Relaxed structures: Cd5HgSe3Te3

One point defect at a time was put into Cd5HgSe3Te3: Se vacancy (site 2 of 3); Te vacancy (site 2 of 3); Te vacancy (site 3 of 3). The perfect cell has 36 atoms. Its lattice was held, and the atoms relaxed.

Cd5HgSe3Te3 (P3m1), relaxed in HSE06 (VASP):
{"group": "P3m1", "cell": {"a": 4.496, "c": 22.048}, "sites": [["Cd", "1b", "1/3", "2/3", 0.6584], ["Cd", "1b", "1/3", "2/3", 0.9915], ["Cd", "1c", "2/3", "1/3", 0.1679], ["Cd", "1c", "2/3", "1/3", 0.5024], ["Cd", "1c", "2/3", "1/3", 0.8351], ["Hg", "1b", "1/3", "2/3", 0.344], ["Se", "1b", "1/3", "2/3", 0.5378], ["Se", "1b", "1/3", "2/3", 0.8709], ["Se", "1c", "2/3", "1/3", 0.3812], ["Te", "1b", "1/3", "2/3", 0.2154], ["Te", "1c", "2/3", "1/3", 0.0394], ["Te", "1c", "2/3", "1/3", 0.7062]]}

A neutral Se vacancy (site 2 of 3) in Cd5HgSe3Te3 (P3m1), 36-atom cell, relaxed in HSE06 (VASP):
{"group": "P31m", "cell": {"a": 7.787, "c": 22.048}, "sites": [["Cd", "1a", 0, 0, 0.6141], ["Cd", "1a", 0, 0, 0.9929], ["Cd", "2b", "1/3", "2/3", 0.6665], ["Cd", "2b", "1/3", "2/3", 0.9871], ["Cd", "3c", 0, 0.662, 0.169], ["Cd", "3c", 0, 0.6716, 0.5109], ["Cd", "3c", 0, 0.6735, 0.8285], ["Hg", "1a", 0, 0, 0.3436], ["Hg", "2b", "1/3", "2/3", 0.3511], ["Se", "1a", 0, 0, 0.8717], ["Se", "2b", "1/3", "2/3", 0.5428], ["Se", "2b", "1/3", "2/3", 0.8656], ["Se", "3c", 0, 0.6726, 0.3889], ["Te", "1a", 0, 0, 0.2158], ["Te", "2b", "1/3", "2/3", 0.2209], ["Te", "3c", 0, 0.663, 0.0396], ["Te", "3c", 0, 0.6945, 0.6985]]}

A neutral Se vacancy (site 2 of 3) in Cd5HgSe3Te3 (P3m1), 36-atom cell, relaxed in PBEsol (VASP):
{"group": "P31m", "cell": {"a": 7.712, "c": 21.882}, "sites": [["Cd", "1a", 0, 0, 0.6108], ["Cd", "1a", 0, 0, 0.9937], ["Cd", "2b", "1/3", "2/3", 0.6653], ["Cd", "2b", "1/3", "2/3", 0.9857], ["Cd", "3c", 0, 0.6594, 0.1691], ["Cd", "3c", 0, 0.675, 0.8273], ["Cd", "3c", 0, 0.6822, 0.5137], ["Hg", "1a", 0, 0, 0.3423], ["Hg", "2b", "1/3", "2/3", 0.3541], ["Se", "1a", 0, 0, 0.8719], ["Se", "2b", "1/3", "2/3", 0.5425], ["Se", "2b", "1/3", "2/3", 0.8638], ["Se", "3c", 0, 0.6753, 0.3911], ["Te", "1a", 0, 0, 0.2144], ["Te", "2b", "1/3", "2/3", 0.2225], ["Te", "3c", 0, 0.6615, 0.0393], ["Te", "3c", 0, 0.6982, 0.6968]]}

A neutral Se vacancy (site 2 of 3) in Cd5HgSe3Te3 (P3m1), 36-atom cell, relaxed in r2SCAN (VASP):
{"group": "P31m", "cell": {"a": 7.787, "c": 22.04}, "sites": [["Cd", "1a", 0, 0, 0.6118], ["Cd", "1a", 0, 0, 0.9933], ["Cd", "2b", "1/3", "2/3", 0.6657], ["Cd", "2b", "1/3", "2/3", 0.986], ["Cd", "3c", 0, 0.6593, 0.1691], ["Cd", "3c", 0, 0.6744, 0.8278], ["Cd", "3c", 0, 0.6788, 0.5129], ["Hg", "1a", 0, 0, 0.3416], ["Hg", "2b", "1/3", "2/3", 0.3537], ["Se", "1a", 0, 0, 0.8718], ["Se", "2b", "1/3", "2/3", 0.5423], ["Se", "2b", "1/3", "2/3", 0.8644], ["Se", "3c", 0, 0.6752, 0.3906], ["Te", "1a", 0, 0, 0.2141], ["Te", "2b", "1/3", "2/3", 0.2221], ["Te", "3c", 0, 0.662, 0.0392], ["Te", "3c", 0, 0.6957, 0.6975]]}

A neutral Te vacancy (site 2 of 3) in Cd5HgSe3Te3 (P3m1), 36-atom cell, relaxed in HSE06 (VASP):
{"group": "P31m", "cell": {"a": 7.787, "c": 22.048}, "sites": [["Cd", "1a", 0, 0, 0.6595], ["Cd", "1a", 0, 0, 0.9913], ["Cd", "2b", "1/3", "2/3", 0.6577], ["Cd", "2b", "1/3", "2/3", 0.9919], ["Cd", "3c", 0, 0.6132, 0.1662], ["Cd", "3c", 0, 0.6658, 0.8347], ["Cd", "3c", 0, 0.6713, 0.5002], ["Hg", "1a", 0, 0, 0.2545], ["Hg", "2b", "1/3", "2/3", 0.3751], ["Se", "1a", 0, 0, 0.5407], ["Se", "1a", 0, 0, 0.8726], ["Se", "2b", "1/3", "2/3", 0.5386], ["Se", "2b", "1/3", "2/3", 0.8728], ["Se", "3c", 0, 0.6769, 0.3804], ["Te", "2b", "1/3", "2/3", 0.2264], ["Te", "3c", 0, 0.6657, 0.7076], ["Te", "3c", 0, 0.6678, 0.0413]]}

A neutral Te vacancy (site 2 of 3) in Cd5HgSe3Te3 (P3m1), 36-atom cell, relaxed in PBEsol (VASP):
{"group": "P31m", "cell": {"a": 7.712, "c": 21.882}, "sites": [["Cd", "1a", 0, 0, 0.6596], ["Cd", "1a", 0, 0, 0.9906], ["Cd", "2b", "1/3", "2/3", 0.6558], ["Cd", "2b", "1/3", "2/3", 0.9946], ["Cd", "3c", 0, 0.632, 0.1699], ["Cd", "3c", 0, 0.664, 0.835], ["Cd", "3c", 0, 0.6725, 0.4979], ["Hg", "1a", 0, 0, 0.2593], ["Hg", "2b", "1/3", "2/3", 0.3714], ["Se", "1a", 0, 0, 0.54], ["Se", "1a", 0, 0, 0.8716], ["Se", "2b", "1/3", "2/3", 0.5358], ["Se", "2b", "1/3", "2/3", 0.8745], ["Se", "3c", 0, 0.6852, 0.3773], ["Te", "2b", "1/3", "2/3", 0.2281], ["Te", "3c", 0, 0.6642, 0.7071], ["Te", "3c", 0, 0.6705, 0.0437]]}

A neutral Te vacancy (site 2 of 3) in Cd5HgSe3Te3 (P3m1), 36-atom cell, relaxed in r2SCAN (VASP):
{"group": "P31m", "cell": {"a": 7.787, "c": 22.04}, "sites": [["Cd", "1a", 0, 0, 0.6597], ["Cd", "1a", 0, 0, 0.9907], ["Cd", "2b", "1/3", "2/3", 0.6568], ["Cd", "2b", "1/3", "2/3", 0.9931], ["Cd", "3c", 0, 0.6201, 0.1676], ["Cd", "3c", 0, 0.6649, 0.8349], ["Cd", "3c", 0, 0.6722, 0.4993], ["Hg", "1a", 0, 0, 0.2538], ["Hg", "2b", "1/3", "2/3", 0.375], ["Se", "1a", 0, 0, 0.5406], ["Se", "1a", 0, 0, 0.8719], ["Se", "2b", "1/3", "2/3", 0.5374], ["Se", "2b", "1/3", "2/3", 0.8736], ["Se", "3c", 0, 0.6814, 0.3792], ["Te", "2b", "1/3", "2/3", 0.227], ["Te", "3c", 0, 0.6649, 0.7074], ["Te", "3c", 0, 0.6694, 0.0422]]}

A neutral Te vacancy (site 3 of 3) in Cd5HgSe3Te3 (P3m1), 36-atom cell, relaxed in HSE06 (VASP):
{"group": "P31m", "cell": {"a": 7.787, "c": 22.048}, "sites": [["Cd", "1a", 0, 0, 0.1257], ["Cd", "1a", 0, 0, 0.5031], ["Cd", "1a", 0, 0, 0.8347], ["Cd", "2b", "1/3", "2/3", 0.171], ["Cd", "2b", "1/3", "2/3", 0.4974], ["Cd", "2b", "1/3", "2/3", 0.8457], ["Cd", "3c", 0, 0.29, 0.0038], ["Cd", "3c", 0, 0.3395, 0.6604], ["Hg", "3c", 0, 0.326, 0.3359], ["Se", "1a", 0, 0, 0.3806], ["Se", "2b", "1/3", "2/3", 0.3745], ["Se", "3c", 0, 0.3235, 0.8812], ["Se", "3c", 0, 0.3364, 0.5383], ["Te", "1a", 0, 0, 0.7061], ["Te", "2b", "1/3", "2/3", 0.0404], ["Te", "2b", "1/3", "2/3", 0.7137], ["Te", "3c", 0, 0.3084, 0.2055]]}

A neutral Te vacancy (site 3 of 3) in Cd5HgSe3Te3 (P3m1), 36-atom cell, relaxed in PBEsol (VASP):
{"group": "P31m", "cell": {"a": 7.712, "c": 21.882}, "sites": [["Cd", "1a", 0, 0, 0.1207], ["Cd", "1a", 0, 0, 0.504], ["Cd", "1a", 0, 0, 0.8342], ["Cd", "2b", "1/3", "2/3", 0.1695], ["Cd", "2b", "1/3", "2/3", 0.4967], ["Cd", "2b", "1/3", "2/3", 0.8482], ["Cd", "3c", 0, 0.2789, 0.0062], ["Cd", "3c", 0, 0.3413, 0.6609], ["Hg", "3c", 0, 0.3247, 0.3344], ["Se", "1a", 0, 0, 0.3811], ["Se", "2b", "1/3", "2/3", 0.3733], ["Se", "3c", 0, 0.3213, 0.8831], ["Se", "3c", 0, 0.3374, 0.5384], ["Te", "1a", 0, 0, 0.7057], ["Te", "2b", "1/3", "2/3", 0.0396], ["Te", "2b", "1/3", "2/3", 0.7155], ["Te", "3c", 0, 0.3045, 0.2034]]}

A neutral Te vacancy (site 3 of 3) in Cd5HgSe3Te3 (P3m1), 36-atom cell, relaxed in r2SCAN (VASP):
{"group": "P31m", "cell": {"a": 7.787, "c": 22.04}, "sites": [["Cd", "1a", 0, 0, 0.1223], ["Cd", "1a", 0, 0, 0.504], ["Cd", "1a", 0, 0, 0.8341], ["Cd", "2b", "1/3", "2/3", 0.1703], ["Cd", "2b", "1/3", "2/3", 0.497], ["Cd", "2b", "1/3", "2/3", 0.8473], ["Cd", "3c", 0, 0.2829, 0.0051], ["Cd", "3c", 0, 0.3409, 0.6606], ["Hg", "3c", 0, 0.3249, 0.335], ["Se", "1a", 0, 0, 0.3814], ["Se", "2b", "1/3", "2/3", 0.3741], ["Se", "3c", 0, 0.3219, 0.8822], ["Se", "3c", 0, 0.3372, 0.5383], ["Te", "1a", 0, 0, 0.7056], ["Te", "2b", "1/3", "2/3", 0.0397], ["Te", "2b", "1/3", "2/3", 0.7148], ["Te", "3c", 0, 0.3065, 0.2042]]}
